Relaxed structures: In2SeS

Films of In2SeS with (110) faces were cut to different thicknesses. Each has the bulk's composition, and bare surfaces. Indices refer to the conventional cell of the ordered crystal (Pmn21). The in-plane lattice was held at the bulk's, and all atoms relaxed.

In2SeS (Pmn21), relaxed in HSE06:
{"group": "Pmn2_1", "cell": {"a": 4.041, "b": 10.743, "c": 4.966}, "sites": [["In", "2a", 0, 0.627, 0.1276], ["In", "2a", 0, 0.8651, 0.8915], ["S", "2a", 0, 0.4111, 0.9304], ["Se", "2a", 0, 0.0993, 0.0505]]}

In2SeS (Pmn21), relaxed in r2SCAN:
{"group": "Pmn2_1", "cell": {"a": 4.05, "b": 10.843, "c": 4.798}, "sites": [["In", "2a", 0, 0.6272, 0.1281], ["In", "2a", 0, 0.8642, 0.89], ["S", "2a", 0, 0.4087, 0.9475], ["Se", "2a", 0, 0.0999, 0.0344]]}

In2SeS (Pmn21), relaxed in r2SCAN+D4 (doubtful: it relaxed to a cell whose proportions differ from the given one's by over 8%):
{"group": "Pmn2_1", "cell": {"a": 4.042, "b": 10.869, "c": 4.636}, "sites": [["In", "2a", 0, 0.6271, 0.128], ["In", "2a", 0, 0.8638, 0.8901], ["S", "2a", 0, 0.4065, 0.9623], ["Se", "2a", 0, 0.1009, 0.0196]]}

The (110) surface of In2SeS (Pmn21), 3.8 Å film, relaxed in HSE06:
8
Lattice="4.9749 0 0 0 11.4755 0 0 0 15.6804" pbc="T T F"
Se 2.487 9.735 6.576
S 0 3.937 6.794
In 2.487 3.292 7.696
In 0 8.959 7.652
In 2.487 0.432 8.029
In 0 6.099 7.984
S 2.487 5.454 8.886
Se 0 11.132 9.104

The (110) surface of In2SeS (Pmn21), 3.8 Å film, relaxed in PBEsol:
8
Lattice="4.4371 0 0 0 11.6018 0 0 0 15.6804" pbc="T T F"
Se 2.219 10.002 6.356
S 0 4.157 6.546
In 2.219 3.294 7.624
In 0 9.041 7.598
In 2.219 0.454 8.082
In 0 6.201 8.056
S 2.219 5.338 9.134
Se 0 11.095 9.324

The (110) surface of In2SeS (Pmn21), 3.8 Å film, relaxed in r2SCAN:
8
Lattice="4.7988 0 0 0 11.5754 0 0 0 15.6804" pbc="T T F"
Se 2.399 9.875 6.49
S 0 4.035 6.7
In 0 9.031 7.628
In 2.399 3.308 7.666
In 0 6.165 8.015
In 2.399 0.443 8.052
S 2.399 5.438 8.981
Se 0 11.174 9.19

The (110) surface of In2SeS (Pmn21), 3.8 Å film, relaxed in r2SCAN+D4:
8
Lattice="4.6357 0 0 0 11.5964 0 0 0 15.6804" pbc="T T F"
Se 2.318 9.944 6.421
S 0 4.096 6.621
In 2.318 3.303 7.645
In 0 9.042 7.611
In 0 6.187 8.035
In 2.318 0.448 8.07
S 2.318 5.395 9.059
Se 0 11.143 9.26

The (110) surface of In2SeS (Pmn21), 7.6 Å film, relaxed in HSE06:
16
Lattice="4.9749 0 0 0 11.4755 0 0 0 19.4652" pbc="T T F"
Se 2.487 9.588 6.317
S 0 3.812 6.521
In 2.487 3.151 7.468
In 0 8.816 7.457
In 2.487 0.29 7.745
In 0 5.95 7.735
S 2.487 5.308 8.672
Se 0 11.026 8.862
Se 2.487 8.452 10.603
S 0 2.694 10.794
In 2.487 2.053 11.73
In 0 7.713 11.72
In 0 4.851 11.997
In 2.487 10.662 12.008
S 2.487 4.191 12.944
Se 0 9.889 13.148

The (110) surface of In2SeS (Pmn21), 7.6 Å film, relaxed in PBEsol:
16
Lattice="4.4371 0 0 0 11.6018 0 0 0 19.4652" pbc="T T F"
Se 2.219 9.96 6.229
S 0 4.133 6.47
In 0 9.005 7.525
In 2.219 3.274 7.607
In 2.219 0.441 7.882
In 0 6.18 7.932
S 2.219 5.348 9.091
Se 0 11.126 9.173
Se 2.219 8.566 10.292
S 0 2.743 10.374
In 2.219 1.911 11.533
In 0 7.649 11.583
In 0 4.816 11.858
In 2.219 10.687 11.94
S 2.219 3.957 12.995
Se 0 9.732 13.236

The (110) surface of In2SeS (Pmn21), 7.6 Å film, relaxed in r2SCAN:
16
Lattice="4.7988 0 0 0 11.5754 0 0 0 19.4652" pbc="T T F"
Se 2.399 9.757 6.299
S 0 3.942 6.526
In 2.399 3.203 7.547
In 0 8.917 7.505
In 2.399 0.337 7.817
In 0 6.051 7.85
S 2.399 5.332 8.871
Se 0 11.111 8.997
Se 2.399 8.536 10.468
S 0 2.74 10.595
In 2.399 2.021 11.615
In 0 7.735 11.648
In 0 4.869 11.919
In 2.399 10.731 11.96
S 2.399 4.13 12.939
Se 0 9.89 13.166

The (110) surface of In2SeS (Pmn21), 7.6 Å film, relaxed in r2SCAN+D4:
16
Lattice="4.6357 0 0 0 11.5964 0 0 0 19.4652" pbc="T T F"
Se 2.318 9.854 6.255
S 0 4.034 6.484
In 0 8.961 7.503
In 2.318 3.236 7.557
In 2.318 0.386 7.832
In 0 6.113 7.879
S 2.318 5.336 8.962
Se 0 11.127 9.061
Se 2.318 8.555 10.404
S 0 2.751 10.503
In 2.318 1.973 11.586
In 0 7.701 11.634
In 0 4.85 11.909
In 2.318 10.722 11.962
S 2.318 4.053 12.981
Se 0 9.829 13.21

The (110) surface of In2SeS (Pmn21), 11.4 Å film, relaxed in HSE06:
24
Lattice="4.9749 0 0 0 11.4755 0 0 0 23.25" pbc="T T F"
Se 2.494 9.457 6.108
S 0.007 3.686 6.306
In 2.498 3.024 7.258
In 0.009 8.686 7.257
In 2.493 0.163 7.527
In 0.007 5.82 7.527
S 2.494 5.178 8.466
Se 0.005 10.903 8.652
Se 2.476 8.298 10.35
S 4.962 2.566 10.522
In 2.468 1.911 11.506
In 4.961 7.568 11.538
In 4.955 4.702 11.744
In 2.473 10.521 11.712
S 2.475 4.047 12.728
Se 4.963 9.79 12.9
Se 2.493 7.185 14.598
S 0.007 1.435 14.784
In 2.494 0.793 15.723
In 0.006 6.45 15.723
In 0.011 3.589 15.992
In 2.497 9.403 15.993
S 2.495 2.927 16.944
Se 0.006 8.631 17.142

The (110) surface of In2SeS (Pmn21), 11.4 Å film, relaxed in PBEsol:
24
Lattice="4.4371 0 0 0 11.6018 0 0 0 23.25" pbc="T T F"
Se 2.219 9.942 6.173
S 0 4.122 6.41
In 2.219 3.263 7.548
In 0 8.989 7.479
In 2.218 0.437 7.802
In 0 6.167 7.873
S 2.219 5.328 9.038
Se 0 11.128 9.101
Se 2.219 8.501 10.177
S 4.437 2.692 10.308
In 0 7.611 11.547
In 2.218 1.892 11.553
In 4.436 4.793 11.697
In 2.219 10.676 11.703
S 2.218 3.994 12.942
Se 0 9.786 13.073
Se 2.218 7.159 14.149
S 0 1.358 14.213
In 2.219 0.519 15.377
In 0 6.248 15.448
In 0 3.423 15.702
In 2.219 9.298 15.771
S 2.219 2.563 16.84
Se 0 8.345 17.077

The (110) surface of In2SeS (Pmn21), 11.4 Å film, relaxed in r2SCAN:
24
Lattice="4.7988 0 0 0 11.5754 0 0 0 23.25" pbc="T T F"
Se 2.401 9.661 6.167
S 0.002 3.849 6.392
In 2.402 3.108 7.417
In 0.002 8.82 7.382
In 2.401 0.246 7.671
In 0.002 5.955 7.719
S 2.401 5.235 8.745
Se 0.001 11.024 8.859
Se 2.397 8.409 10.286
S 4.796 2.634 10.43
In 2.394 1.914 11.513
In 4.796 7.618 11.54
In 4.794 4.756 11.737
In 2.396 10.628 11.71
S 2.396 4.036 12.82
Se 4.797 9.837 12.964
Se 2.4 7.222 14.391
S 0.002 1.436 14.505
In 2.401 0.715 15.531
In 0.001 6.424 15.579
In 0.003 3.562 15.833
In 2.401 9.426 15.868
S 2.401 2.822 16.858
Se 0.001 8.585 17.083

The (110) surface of In2SeS (Pmn21), 11.4 Å film, relaxed in r2SCAN+D4:
24
Lattice="4.6357 0 0 0 11.5964 0 0 0 23.25" pbc="T T F"
Se 2.318 9.788 6.154
S 0 3.973 6.384
In 0 8.895 7.412
In 2.318 3.174 7.459
In 2.318 0.328 7.715
In 0 6.049 7.781
S 2.318 5.267 8.87
Se 0 11.074 8.952
Se 2.318 8.456 10.246
S 4.635 2.671 10.375
In 2.317 1.906 11.522
In 0 7.617 11.545
In 4.635 4.777 11.728
In 2.318 10.662 11.705
S 2.317 4.012 12.875
Se 0 9.823 13.005
Se 2.318 7.205 14.298
S 0 1.416 14.38
In 2.318 0.633 15.469
In 0 6.355 15.535
In 0.001 3.509 15.791
In 2.318 9.384 15.838
S 2.318 2.709 16.866
Se 0 8.491 17.096
